Relaxed structures: Hf3TiS8

In Hf3TiS8, every Ti atom was replaced by Zr, Mo or Sn. Each began in the structure of Hf3TiS8, and the atoms and the lattice relaxed within its symmetry.

Hf3TiS8 (P-3m1), relaxed in rVV10:
{"group": "P-3m1", "cell": {"a": 3.619, "c": 23.244}, "sites": [["Hf", "1b", 0, 0, 0.5], ["Hf", "2c", 0, 0, 0.2467], ["S", "2d", "1/3", "2/3", 0.058], ["S", "2d", "1/3", "2/3", 0.3102], ["S", "2d", "1/3", "2/3", 0.5635], ["S", "2d", "1/3", "2/3", 0.8169], ["Ti", "1a", 0, 0, 0]]}

Hf3ZrS8 (P-3m1), relaxed in rVV10:
{"group": "P-3m1", "cell": {"a": 3.677, "c": 23.371}, "sites": [["Hf", "1b", 0, 0, 0.5], ["Hf", "2c", 0, 0, 0.2501], ["S", "2d", "1/3", "2/3", 0.063], ["S", "2d", "1/3", "2/3", 0.3122], ["S", "2d", "1/3", "2/3", 0.5621], ["S", "2d", "1/3", "2/3", 0.812], ["Zr", "1a", 0, 0, 0]]}

Hf3SnS8 (P-3m1), relaxed in rVV10:
{"group": "P-3m1", "cell": {"a": 3.684, "c": 23.455}, "sites": [["Hf", "1b", 0, 0, 0.5], ["Hf", "2c", 0, 0, 0.2508], ["S", "2d", "1/3", "2/3", 0.0642], ["S", "2d", "1/3", "2/3", 0.3125], ["S", "2d", "1/3", "2/3", 0.5617], ["S", "2d", "1/3", "2/3", 0.8109], ["Sn", "1a", 0, 0, 0]]}

Hf3ZrS8 (P-3m1), held on the lattice of Hf3TiS8, relaxed in rVV10:
{"group": "P-3m1", "cell": {"a": 3.62, "c": 23.24}, "sites": [["Hf", "1b", 0, 0, 0.5], ["Hf", "2c", 0, 0, 0.2501], ["S", "2d", "1/3", "2/3", 0.0643], ["S", "2d", "1/3", "2/3", 0.3135], ["S", "2d", "1/3", "2/3", 0.5634], ["S", "2d", "1/3", "2/3", 0.8133], ["Zr", "1a", 0, 0, 0]]}
